Relaxed structures: In4S3Te3

Sheets with different numbers of (100) layers were taken from layered In4S3Te3, stacked as in the bulk. Indices refer to the conventional cell of the ordered crystal (Cm). Each sheet stands free in vacuum, and its atoms and in-plane lattice relaxed.

A sheet of In4S3Te3 (Cm), 1 layer, relaxed in PBE+D3(BJ) (GPAW):
10
Lattice="7.0228 0 0 0 4.0156 0 0 0 20.1934" pbc="T T F"
Te 0.885 2.008 6.492
S 4.571 0 7.104
In 2.248 0 7.93
In 5.655 2.008 8.327
Te 0.473 0 10.111
S 3.932 2.008 10.191
In 4.609 0 11.891
In 1.047 2.008 12.263
S 5.755 2.008 13.163
Te 2.427 0 13.697

A sheet of In4S3Te3 (Cm), 2 layers, relaxed in PBE+D3(BJ) (GPAW):
20
Lattice="7.0195 0 0 0 4.0209 0 0 0 29.7233" pbc="T T F"
Te 0.971 2.01 6.534
S 4.605 0 7.072
In 2.31 0 8.005
In 5.687 2.01 8.28
Te 0.445 0 10.135
S 3.913 2.01 10.117
In 4.597 0 11.822
In 1.024 2.01 12.274
S 5.704 2.01 13.128
Te 2.442 0 13.673
Te 6.694 0 16.031
S 3.386 2.01 16.663
In 1.049 2.01 17.453
In 4.458 0 17.899
Te 6.296 2.01 19.643
S 2.712 0 19.74
In 3.401 2.01 21.433
In 6.871 0 21.798
S 4.554 0 22.696
Te 1.221 2.01 23.241
